Relaxed structures: Zr4GaSi

The outermost plane of Ga on both faces of a (101) film of Zr4GaSi was replaced by Al, Cd or Sn. The film has 24 atoms in its cell. They relaxed, at the in-plane lattice that an earlier step gave it.

A (101) film of Zr4GaSi, about 8 Å thick (on the ordered crystal's own axes), relaxed in PBEsol:
24
Lattice="6.5841 0 0 0 8.4726 0 0 0 20.0285" pbc="T T F"
Zr 4.181 0.753 6.688
Zr 0.972 4.917 6.667
Ga 6.55 7.577 6.765
Si 3.236 3.338 6.915
Zr 1.039 1.697 7.443
Zr 4.288 5.868 7.355
Zr 5.536 3.365 8.528
Zr 2.291 7.642 8.557
Si 3.277 1.749 9.024
Ga 6.58 5.996 8.984
Zr 5.516 0.14 9.321
Zr 2.265 4.333 9.346
Zr 1.069 1.621 10.708
Zr 4.319 5.9 10.682
Si 3.307 0.012 11.005
Ga 0.004 4.238 11.044
Zr 4.293 2.591 11.472
Zr 1.048 6.868 11.5
Zr 5.545 0.063 12.586
Zr 2.296 4.366 12.673
Si 3.348 6.896 13.113
Zr 2.403 1.007 13.341
Ga 0.034 2.656 13.264
Zr 5.612 5.316 13.361

A (101) film of Zr4GaSi, about 8 Å thick (on the ordered crystal's own axes), with Al for the outermost Ga, relaxed in PBEsol:
24
Lattice="6.5841 0 0 0 8.4726 0 0 0 19.6941" pbc="T T F"
Zr 4.146 0.76 6.509
Zr 0.916 4.793 6.488
Al 0.005 7.554 6.528
Si 3.23 3.334 6.761
Zr 4.265 5.869 7.182
Zr 1.024 1.71 7.3
Zr 5.518 3.371 8.391
Zr 2.297 7.646 8.403
Ga 6.58 5.999 8.778
Si 3.273 1.747 8.86
Zr 5.516 0.137 9.13
Zr 2.255 4.329 9.189
Zr 4.329 5.904 10.505
Zr 1.068 1.623 10.565
Si 3.311 0.014 10.834
Ga 0.004 4.235 10.917
Zr 4.287 2.587 11.291
Zr 1.067 6.862 11.303
Zr 5.56 0.051 12.395
Zr 2.319 4.365 12.512
Si 3.354 6.9 12.933
Zr 2.438 1.001 13.185
Al 6.579 2.679 13.166
Zr 5.668 5.44 13.206

A (101) film of Zr4GaSi, about 8 Å thick (on the ordered crystal's own axes), with Cd for the outermost Ga, relaxed in PBEsol:
24
Lattice="6.5841 0 0 0 8.4726 0 0 0 19.6941" pbc="T T F"
Cd 0.021 7.624 6.288
Zr 4.056 0.809 6.491
Zr 0.953 4.82 6.491
Si 3.248 3.381 6.732
Zr 4.271 5.892 7.192
Zr 1.05 1.768 7.323
Zr 5.52 3.359 8.375
Zr 2.275 7.649 8.402
Ga 0.003 5.97 8.805
Si 3.283 1.736 8.881
Zr 5.511 0.122 9.122
Zr 2.269 4.313 9.192
Zr 4.315 5.92 10.502
Zr 1.073 1.638 10.573
Si 3.302 0.024 10.813
Ga 6.581 4.263 10.889
Zr 4.309 2.584 11.292
Zr 1.064 6.874 11.319
Zr 5.534 8.465 12.371
Zr 2.313 4.341 12.502
Si 3.336 6.852 12.962
Zr 2.529 0.952 13.203
Zr 5.631 5.413 13.203
Cd 6.564 2.609 13.406

A (101) film of Zr4GaSi, about 8 Å thick (on the ordered crystal's own axes), with Sn for the outermost Ga, relaxed in PBEsol:
24
Lattice="6.5841 0 0 0 8.4726 0 0 0 19.6941" pbc="T T F"
Sn 0.023 7.579 6.312
Zr 4.147 0.788 6.508
Zr 0.957 4.775 6.48
Si 3.239 3.336 6.768
Zr 4.247 5.861 7.217
Zr 1.039 1.718 7.296
Zr 5.52 3.369 8.392
Zr 2.294 7.651 8.386
Ga 6.581 5.984 8.783
Si 3.279 1.745 8.869
Zr 5.516 0.131 9.136
Zr 2.251 4.323 9.197
Zr 4.333 5.91 10.497
Zr 1.068 1.629 10.558
Si 3.305 0.016 10.826
Ga 0.003 4.25 10.911
Zr 4.29 2.582 11.308
Zr 1.064 6.864 11.302
Zr 5.545 0.042 12.398
Zr 2.337 4.372 12.477
Si 3.345 6.897 12.926
Zr 2.437 0.972 13.186
Zr 5.627 5.458 13.214
Sn 6.561 2.654 13.383
